Relaxed structures: Sc3InN2

In Sc3InN2, every In atom was replaced by Ga, Y or Bi. Each began in the structure of Sc3InN2, and the atoms and the lattice relaxed within its symmetry.

Sc3InN2 (P63/mmc), relaxed in r2SCAN (VASP):
{"group": "P6_3/mmc", "cell": {"a": 3.244, "c": 20.054}, "sites": [["In", "2b", 0, 0, 0.25], ["N", "4f", "1/3", "2/3", 0.5668], ["Sc", "2a", 0, 0, 0], ["Sc", "4f", "1/3", "2/3", 0.1239]]}

Sc3InN2 (P63/mmc), relaxed in PBEsol (VASP):
{"group": "P6_3/mmc", "cell": {"a": 3.212, "c": 19.933}, "sites": [["In", "2b", 0, 0, 0.25], ["N", "4f", "1/3", "2/3", 0.5669], ["Sc", "2a", 0, 0, 0], ["Sc", "4f", "1/3", "2/3", 0.1233]]}

Sc3GaN2 (P63/mmc), relaxed in PBEsol (VASP):
{"group": "P6_3/mmc", "cell": {"a": 3.181, "c": 19.199}, "sites": [["Ga", "2b", 0, 0, 0.25], ["N", "4f", "1/3", "2/3", 0.5693], ["Sc", "2a", 0, 0, 0], ["Sc", "4f", "1/3", "2/3", 0.1296]]}

Sc3YN2 (P63/mmc), relaxed in PBEsol (VASP):
{"group": "P6_3/mmc", "cell": {"a": 3.21, "c": 22.008}, "sites": [["N", "4f", "1/3", "2/3", 0.5604], ["Sc", "2a", 0, 0, 0], ["Sc", "4f", "1/3", "2/3", 0.1123], ["Y", "2b", 0, 0, 0.25]]}

Sc3BiN2 (P63/mmc), relaxed in PBEsol (VASP):
{"group": "P6_3/mmc", "cell": {"a": 3.291, "c": 19.387}, "sites": [["Bi", "2b", 0, 0, 0.25], ["N", "4f", "1/3", "2/3", 0.5682], ["Sc", "2a", 0, 0, 0], ["Sc", "4f", "1/3", "2/3", 0.1232]]}

Sc3BiN2 (P63/mmc), held on the lattice of Sc3InN2, relaxed in r2SCAN (VASP):
{"group": "P6_3/mmc", "cell": {"a": 3.244, "c": 20.054}, "sites": [["Bi", "2b", 0, 0, 0.25], ["N", "4f", "1/3", "2/3", 0.5677], ["Sc", "2a", 0, 0, 0], ["Sc", "4f", "1/3", "2/3", 0.1231]]}

Sc3BiN2 (P63/mmc), held on the lattice of Sc3InN2, relaxed in PBEsol (VASP):
{"group": "P6_3/mmc", "cell": {"a": 3.212, "c": 19.933}, "sites": [["Bi", "2b", 0, 0, 0.25], ["N", "4f", "1/3", "2/3", 0.5673], ["Sc", "2a", 0, 0, 0], ["Sc", "4f", "1/3", "2/3", 0.1225]]}
